Monoclinic Hf3TiV2Ta4C10 from first principles

This crystal was modelled from Ti2VTa2C5 (R3m; itself made from TaC by substitution) by replacing 75% of the Ti by Hf in an ordered pattern.

Structure relaxed by r2SCAN in a DFT program. Relaxed separately: the hybrid HSE06 and PBEsol.

Computing times, on virtual CPUs of a shared AMD EPYC server
Method | k-points | One run
r2SCAN | 10×6×3 | 4.4 min on 2 CPUs
PBEsol | 10×6×3 | 2.9 min on 2 CPUs
r2SCAN+SOC | 10×6×3 | 5.3 min on 6 CPUs
HSE06 | 10×6×3 | 3.1 min on 12 CPUs
One run is the wall time to compute the 20-atom cell from scratch, at fixed geometry with those k-points, plus any analysis of its bands, orbitals and charges, which differs between methods.

The formation energy's elemental references include diamond-cubic C. HSE06 tends to make a metal's bands too wide and its moments too large, so a GGA is often nearer to measurement. The density of states is a broadened average over interpolated bands, and can be 20% or more from the value at the Fermi level itself.

The crystal is monoclinic (Pm). Its primitive cell in POSCAR format:
Hf3TiV2Ta4C10
1.0
1.5755 2.7288 0
4.7363 -2.7345 -0.0043
1.5874 -0.9165 -12.7636
C Hf Ti V Ta
10 3 1 2 4
Direct
0.5 0.6048 0.6928
0 0.1024 0.6926
0 0.502 0.493
0.5 0.0065 0.4924
0.5 0.4057 0.3102
0 0.8824 0.3131
0.5 0.7916 0.1089
0 0.301 0.1076
0.5 0.2017 0.8935
0 0.7027 0.8934
0 0.9975 0.0037
0.5 0.4987 0.0034
0.5 0.0937 0.2139
0 0.5954 0.2095
0.5 0.6837 0.3999
0 0.2147 0.4051
0 0.4032 0.7945
0.5 0.9019 0.7935
0.5 0.3065 0.5916
0 0.8039 0.5875

Method | Formation energy (eV/atom) | Volume per atom (Å³) | Density of states within 0.4 eV of E_F (states/eV per atom)
r2SCAN | −0.833 | 11.00 | 0.30
HSE06 | −0.797 | 10.88 | 0.24
PBEsol | −0.746 | 10.79 | 0.32

It has no band gap in r2SCAN, and the states at the Fermi level are mainly V d, Ta d and C p. It has none in HSE06 either.

At 0 K, the machine-learned potential MACE-MPA-0 finds no imaginary vibration in a supercell of 80 atoms. Its r2SCAN energy of mixing from Ti2VTa2C5 and Hf2VTa2C5 in the R3m structure is +5 meV/atom.